Trigonal Cu3Zn2Sb from first principles

Cu3Zn2Sb was built from Rh3Zn2Sb (P-3m1) by replacing Rh by Cu.

Method
r2SCAN: meta-GGA DFT (our DFT code), gave the structure
HSE06: hybrid DFT (our DFT code), relaxed for itself

Computing times, on virtual CPUs of a shared AMD EPYC server
Method | k-points | One run
r2SCAN (our DFT code) | 11×11×8 | 74 s on 1 CPU
r2SCAN+SOC (our DFT code) | 11×11×8 | 72 s on 2 CPUs
OFR2 (VASP) | 11×11×8 | not given
HSE06 (our DFT code) | 9×9×7 | 42 s on 8 CPUs
One run is the wall time to compute the 6-atom cell from scratch, at fixed geometry with those k-points, plus any analysis of its bands, orbitals and charges, which differs between methods.

A machine-learned potential finds that this structure, once disturbed, distorts and gains at least 46 meV per atom. The plasma energy is the unscreened one, from the bands' slopes on the Fermi surface, which was sampled on a fine grid of its own, and not on the k-mesh. It is not the plasmon's energy, which is shifted by transitions between bands. Among metals that have been measured, Drude fits to optical data mostly come within 10% of such values for simple and noble metals. They are up to about 40% lower for transition metals and their compounds, and lower still for strongly correlated ones. The mean over directions is a root mean square. The product ρλ of resistivity and mean free path follows from the Fermi surface alone, which was sampled on a fine grid of its own, and not on the k-mesh. It assumes one mean free path λ for all electrons, and gives neither ρ nor λ by itself. The smaller it is, the less resistivity a thin film's or wire's surfaces add. As a guide to real films it is rough: among metals that have been measured, fits to resistivity against thickness match it for some, and are larger for most, at times tenfold. The mean over directions is a harmonic one, and can be far from the value in any one direction: here the values in the basal plane and along c differ by a factor of up to 1.5. HSE06 tends to make a metal's bands too wide and its moments too large, so a GGA is often nearer to measurement.

Structure
The crystal is trigonal (P-3m1). Its primitive cell in extended XYZ format, in Å:
6
Lattice="4.1525 0 0 -2.0762 3.5961 0 0 0 6.0226" pbc="T T T"
Zn 0 2.397 5.21
Zn 2.076 1.199 0.813
Cu 0 0 0
Cu 0 2.397 1.662
Cu 2.076 1.199 4.36
Sb 0 0 3.011

Properties
Method | Formation energy (eV/atom) | Volume per atom (Å³) | Drude plasma energy (mean over directions), in eV | Resistivity times mean free path, ρλ (mean over directions), in 10⁻¹⁶ Ω m²
r2SCAN | 0.104 | 14.99 | 8.29 | 8.2
HSE06 | 0.040 | 15.34 | n/a | n/a

It has no band gap in r2SCAN. It has none in HSE06 either.

Stability
At 0 K, PBEsol in our DFT code finds almost no stiffness against one strain. In r2SCAN it is unstable against its elements.